Ga3S4 (C2/m)

Ga3S4 was modelled from In3S4 (Fd-3m) by relaxing it anew from a structure of space group C2/m, then replacing In by Ga.

Our DFT code relaxed the cell in r2SCAN, with our DFT code's soft PAW datasets, plane waves to 500 eV, Gaussian smearing of 0.1 eV. A copy was also relaxed with PBEsol (our DFT code) and r2SCAN+D4 (our DFT code).

Computing times, on virtual CPUs of a shared AMD EPYC server
Method | k-points | One run
r2SCAN (our DFT code) | 10×6×10 | 91 s on 1 CPU
r2SCAN (GPAW) | 10×6×10 | not given
PBEsol (our DFT code) | 10×6×10 | 59 s on 1 CPU
r2SCAN+D4 (our DFT code) | 10×6×10 | 46 s on 1 CPU
HSE06 (our DFT code) | 8×5×8 | 2.8 min on 4 CPUs
One run is the wall time to compute the 7-atom cell from scratch, at fixed geometry with those k-points, plus any analysis of its bands, orbitals and charges, which differs between methods.

A machine-learned potential finds that this structure, once disturbed, distorts and gains at least 50 meV per atom. The formation energy's elemental references include the S8 molecule. The density of states is a broadened average over interpolated bands, and can be 20% or more from the value at the Fermi level itself.

The crystal is monoclinic (C2/m). Its primitive cell in POSCAR format:
Ga3S4
1.0
0 3.5757 0
-2.3345 0 5.6419
6.4637 -1.7878 -0.0102
S Ga
4 3
Direct
0.1284 0.4568 0.2567
0.8716 0.5432 0.7433
0.3637 0.0112 0.7273
0.6363 0.9888 0.2727
0 0 0
0.2758 0.2943 0.5517
0.7242 0.7057 0.4483

Property | r2SCAN | PBEsol | r2SCAN+D4
Formation energy (eV/atom) | −0.600 | −0.551 | −0.665
Volume per atom (Å³) | 18.62 | 18.23 | 18.30
Bulk modulus (GPa) | n/a | 66 | n/a
Density of states at E_F (states/eV per atom) | 0.16 | 0.18 | 0.16
Shear modulus (GPa) | n/a | 28 | n/a
Debye temperature from elasticity (K) | n/a | 318 | n/a
Highest phonon at Γ (cm⁻¹) | n/a | 317 | n/a

It has no band gap in r2SCAN, and the states at the Fermi level are mainly Ga s and S p. It has none in HSE06 either. rVV10 in the program VASP has no result, as it relaxes the crystal to another structure. MS0 in the program VASP has no result, as its relaxation didn't settle in 14 steps.

At 0 K, PBEsol finds no imaginary vibration at the zone centre.